Computed properties of ScAl2N3 (Amm2)

ScAl2N3 was derived from InAl2N3 (Amm2; itself made from AlN by substitution) by replacing In by Sc.

We optimised the atoms and lattice with plane-wave HSE06 in VASP, keeping the symmetry. For comparison we relaxed it with r2SCAN (VASP) and the machine-learned potential PET-OMAD-S.

Computing times, on virtual CPUs of a shared Intel Xeon server
Method | k-points | One run
HSE06 (VASP) | 4×3×4 | not given
r2SCAN (VASP) | 8×6×8 | not given
mBJ (VASP) | 8×6×8 | not given
TASK (GPAW) | 8×6×8 | 21 min on 8 CPUs
DD-RSH-CAM (VASP) | 4×4×4 | not given
PET-OMAD-S | n/a | under 1 s on 1 CPU
One run is the wall time to compute the 12-atom cell from scratch, at fixed geometry with those k-points, plus any analysis of its bands, orbitals and charges, which differs between methods. One run of DD-RSH-CAM (VASP) leaves out the run for its permittivity. Semilocal runs correct the energies, forces and stresses of HSE06 (VASP) for a coarse k-mesh, and a single run's time leaves them out.

A machine-learned potential finds that this structure, once disturbed, distorts and gains at least 61 meV per atom. The HSE06 k-mesh is coarse, which can put its gap about 0.1 eV off.

The crystal is orthorhombic, Amm2 (No. 38), with a = 4.298 Å, b = 3.408 Å, c = 18.011 Å. Its sites are N 2a (0, 0, 0.8797), 2b (1/2, 0, 0.4432), 2a (0, 0, 0.2310), 2b (1/2, 0, 0.7770), 2a (0, 0, 0.5548), 2b (1/2, 0, 0.1137); Al 2b (1/2, 0, 0.8846), 2b (1/2, 0, 0.2262), 2a (0, 0, 0.7777), 2b (1/2, 0, 0.5553); Sc 2a (0, 0, 0.4411), 2a (0, 0, 0.1157).

At 0 K, PBEsol in the program VASP finds a vibration that is very soft or unstable.

Property | Method and value
Band gap (eV) | HSE06 gives 3.33, r2SCAN gives 2.47
Formation energy (eV/atom) | HSE06 gives −1.509, r2SCAN gives −1.617, PET-OMAD-S gives −1.489
Volume per atom (Å³) | HSE06 gives 10.99, r2SCAN gives 11.04, PET-OMAD-S gives 10.98
Bulk modulus (GPa) | PET-OMAD-S gives 190

In HSE06 the gap is indirect; the valence edge is mainly N p. RPA@r2SCAN in the program VASP has no result, as it didn't converge within the allowed steps.